Cs2Ni3HfF12 (R-3m)

The starting structure is that of Cs2Cu3ZrF12 (R-3m), with Cu replaced by Ni, and Zr replaced by Hf.

Method
VASP relaxed the atoms and the lattice in PBE+U, with PBE PAW potentials (F, Ni_pv, Cs_sv, Hf_pv), a 520 eV cutoff, Gaussian smearing of 0.05 eV, U = 6.2 eV on Ni d and 4×4×4 k-points along the computed cell's own vectors. r2SCAN was run once at that geometry, with no U, from the same starting spins. The spins are collinear and spin–orbit coupling is left out, so no moment has an orbital part. An atom's moment is the part within a sphere round it, so the atoms' moments needn't add up to the cell's. In a test, such moments on V to Ni lay typically 0.2 to 0.4 μB from measured ordered moments. In a test, a search of spin orders like the one below ended with antiparallel spins for three in four known antiferromagnets, and with parallel ones for seven in eight ferromagnets.

Computing times, on virtual CPUs of a shared Intel Xeon server
Method | k-points | Work | Runs | Total CPU time
PBE+U (VASP) | 4×4×4 | 1 cell of 18 atoms, relaxed | 5 | 4.3 h
r2SCAN (VASP) | 4×4×4 | 1 cell of 18 atoms, fixed geometry | 1 | 2.2 h
A total includes any relaxation, mostly from another method's geometry, and further runs for band edges, spin states, other properties or references, whose cells and meshes can differ.

The PBE+U formation energy is against the pure elements, each relaxed by the same method but with no U on Ni. It includes the fitted corrections of Wang et al. (2021) that the Materials Project uses: −0.462 eV for each F and −2.541 eV for each Ni. In a test on known compounds, such values lay typically 0.05 eV per atom from measured enthalpies, and over 0.18 in one case of ten. It doesn't show whether the crystal is stable against other compounds.

Structure
The crystal is trigonal (R-3m). Its 18-atom cell in extended XYZ format, in Å:
18
Lattice="3.7195 2.1474 6.3732 -3.7195 2.1474 6.3732 0 -4.2949 6.3732" pbc="T T T"
F 0 -1.665 10.677
F 1.442 0.833 10.677
F -1.442 0.833 10.677
F 1.442 -0.833 8.443
F 0 1.665 8.443
F -1.442 -0.833 8.443
F 1.457 0.841 6.017
F 0 -1.682 6.017
F -1.457 0.841 6.017
F 1.457 -0.841 13.103
F -1.457 -0.841 13.103
F 0 1.682 13.103
Ni -1.86 -1.074 6.373
Ni 1.86 -1.074 6.373
Ni 0 2.147 6.373
Cs 0 0 17.13
Cs 0 0 1.99
Hf 0 0 9.56

Spin moments in μB, in the same order of atoms:
PBE+U: −0.02 0.02 0.02 0.02 −0.02 0.02 0.00 0.04 0.00 0.00 0.00 0.04 1.84 1.84 −1.84 0.00 0.00 0.00
r2SCAN: −0.02 0.02 0.02 0.02 −0.02 0.02 0.00 0.07 0.00 0.00 0.00 0.07 1.77 1.77 −1.75 0.00 0.00 0.01

Results
Property | Method and value
Net spin moment of the 18-atom cell | PBE+U gives 2.00 μB, r2SCAN gives 2.00 μB
Formation energy | PBE+U gives −3.042 eV/atom
Volume | PBE+U gives 16.97 Å³ per atom

In PBE+U the state given has antiparallel spins that don't cancel, and a gap at the computed k-points. Its spins started with sizes of 3 μB on Ni. The crystal was first relaxed from a start with parallel spins, and one other pattern of signs was then tried at that geometry. That lay 9 meV per atom of Ni below the first state, so it was relaxed in its turn and is the one given. The first had parallel spins, with a net moment of 6.00 μB for this cell. So small a difference leaves the true order open. The relaxation kept the symmetry of the atoms and their starting spins. Any distortions of under 0.02 Å were then averaged out.